Relaxed structures: Ti5Al11

One point defect at a time was put into Ti5Al11: Ti-on-Al antisite (site 1 of 7); Al vacancy (site 5 of 7); Ti vacancy (site 4 of 5). The perfect cell has 32 atoms. Its lattice was held, and the atoms relaxed.

A neutral Ti-on-Al antisite (site 1 of 7) in Ti5Al11 (P4mm), 32-atom cell, relaxed in r2SCAN:
{"group": "I4mm", "cell": {"a": 5.526, "c": 32.843}, "sites": [["Al", "2a", 0, 0, 0.8702], ["Al", "4b", 0, 0.5, 0.121], ["Al", "4b", 0, 0.5, 0.4962], ["Al", "8c", 0.2476, 0.2476, 0.934], ["Al", "8c", 0.2481, 0.2481, 0.3079], ["Al", "8c", 0.2499, 0.2499, 0.5587], ["Al", "8c", 0.2499, 0.2499, 0.683], ["Ti", "2a", 0, 0, 0.1193], ["Ti", "2a", 0, 0, 0.2424], ["Ti", "2a", 0, 0, 0.3741], ["Ti", "2a", 0, 0, 0.4993], ["Ti", "2a", 0, 0, 0.6194], ["Ti", "2a", 0, 0, 0.7421], ["Ti", "2a", 0, 0, 0.9991], ["Ti", "4b", 0, 0.5, 0.2477], ["Ti", "4b", 0, 0.5, 0.3693]]}

A neutral Ti-on-Al antisite (site 1 of 7) in Ti5Al11 (P4mm), 32-atom cell, relaxed in PBEsol:
{"group": "I4mm", "cell": {"a": 5.509, "c": 32.763}, "sites": [["Al", "2a", 0, 0, 0.8699], ["Al", "4b", 0, 0.5, 0.1212], ["Al", "4b", 0, 0.5, 0.4962], ["Al", "8c", 0.2478, 0.2478, 0.3077], ["Al", "8c", 0.2478, 0.2478, 0.9338], ["Al", "8c", 0.2499, 0.2499, 0.6833], ["Al", "8c", 0.25, 0.25, 0.5588], ["Ti", "2a", 0, 0, 0.1196], ["Ti", "2a", 0, 0, 0.2425], ["Ti", "2a", 0, 0, 0.374], ["Ti", "2a", 0, 0, 0.4993], ["Ti", "2a", 0, 0, 0.6196], ["Ti", "2a", 0, 0, 0.7422], ["Ti", "2a", 0, 0, 0.9989], ["Ti", "4b", 0, 0.5, 0.2478], ["Ti", "4b", 0, 0.5, 0.369]]}

A neutral Al vacancy (site 5 of 7) in Ti5Al11 (P4mm), 32-atom cell, relaxed in r2SCAN:
31
Lattice="-3.9075 3.9075 0 -3.9075 -3.9075 0 3.9075 0 16.4216" pbc="T T T"
Ti -3.91 0 0.016
Ti 0.003 0 0.016
Al -3.908 -1.954 1.96
Al -5.861 0 1.982
Al -1.954 0 1.959
Al -3.908 1.954 1.96
Ti -3.856 0 3.915
Ti -0.051 0 3.915
Al -1.954 -2.023 4.037
Al -1.954 2.023 4.037
Al -3.908 -1.954 5.976
Al -1.954 0 5.99
Al -3.908 1.954 5.976
Ti -3.927 0 7.905
Ti 0.019 0 7.905
Ti -1.954 -1.92 8.184
Ti -1.954 1.92 8.184
Al 0 -1.954 10.084
Al -1.954 0 10.093
Al 1.954 0 10.066
Al 0 1.954 10.084
Ti -1.954 -1.954 12.107
Ti -1.954 1.954 12.107
Al -3.909 0 12.17
Al 0.002 0 12.17
Al 0 -1.954 14.255
Al -1.954 0 14.25
Al 1.954 0 14.251
Al 0 1.954 14.255
Al -1.954 -1.956 16.297
Al -1.954 1.956 16.297

A neutral Al vacancy (site 5 of 7) in Ti5Al11 (P4mm), 32-atom cell, relaxed in PBEsol:
31
Lattice="-3.8954 3.8954 0 -3.8954 -3.8954 0 3.8954 0 16.3816" pbc="T T T"
Ti -3.898 0 0.018
Ti 0.003 0 0.018
Al -3.895 -1.948 1.962
Al -5.843 0 1.981
Al -1.948 0 1.962
Al -3.895 1.948 1.962
Ti -3.839 0 3.913
Ti -0.057 0 3.913
Al -1.948 -2.026 4.042
Al -1.948 2.026 4.042
Al -3.895 -1.948 5.974
Al -1.948 0 5.988
Al -3.895 1.948 5.974
Ti -3.921 0 7.882
Ti 0.026 0 7.882
Ti -1.948 -1.914 8.161
Ti -1.948 1.914 8.161
Al 0 -1.948 10.048
Al 1.948 0 10.029
Al 0 1.948 10.048
Al -1.948 0 10.055
Ti -1.948 -1.948 12.067
Al -3.897 0 12.132
Al 0.002 0 12.132
Ti -1.948 1.948 12.067
Al 0 -1.948 14.216
Al -1.948 0 14.211
Al 1.948 0 14.212
Al 0 1.948 14.216
Al -1.948 -1.95 16.261
Al -1.948 1.95 16.261

A neutral Ti vacancy (site 4 of 5) in Ti5Al11 (P4mm), 32-atom cell, relaxed in r2SCAN:
{"group": "I4mm", "cell": {"a": 5.526, "c": 32.843}, "sites": [["Al", "2a", 0, 0, 0.1216], ["Al", "2a", 0, 0, 0.496], ["Al", "2a", 0, 0, 0.6219], ["Al", "2a", 0, 0, 0.9961], ["Al", "4b", 0, 0.5, 0.3693], ["Al", "8c", 0.2465, 0.2465, 0.306], ["Al", "8c", 0.2497, 0.2497, 0.5596], ["Al", "8c", 0.2498, 0.2498, 0.6836], ["Al", "8c", 0.2499, 0.2499, 0.9338], ["Ti", "2a", 0, 0, 0.3691], ["Ti", "2a", 0, 0, 0.7489], ["Ti", "2a", 0, 0, 0.8697], ["Ti", "4b", 0, 0.5, 0.0008], ["Ti", "4b", 0, 0.5, 0.1207], ["Ti", "4b", 0, 0.5, 0.2415]]}

A neutral Ti vacancy (site 4 of 5) in Ti5Al11 (P4mm), 32-atom cell, relaxed in PBEsol:
{"group": "I4mm", "cell": {"a": 5.509, "c": 32.763}, "sites": [["Al", "2a", 0, 0, 0.1218], ["Al", "2a", 0, 0, 0.4961], ["Al", "2a", 0, 0, 0.6222], ["Al", "2a", 0, 0, 0.9962], ["Al", "4b", 0, 0.5, 0.369], ["Al", "8c", 0.246, 0.246, 0.3055], ["Al", "8c", 0.2497, 0.2497, 0.184], ["Al", "8c", 0.2497, 0.2497, 0.5598], ["Al", "8c", 0.2499, 0.2499, 0.9337], ["Ti", "2a", 0, 0, 0.3687], ["Ti", "2a", 0, 0, 0.7489], ["Ti", "2a", 0, 0, 0.8694], ["Ti", "4b", 0, 0.5, 0.0008], ["Ti", "4b", 0, 0.5, 0.121], ["Ti", "4b", 0, 0.5, 0.2415]]}
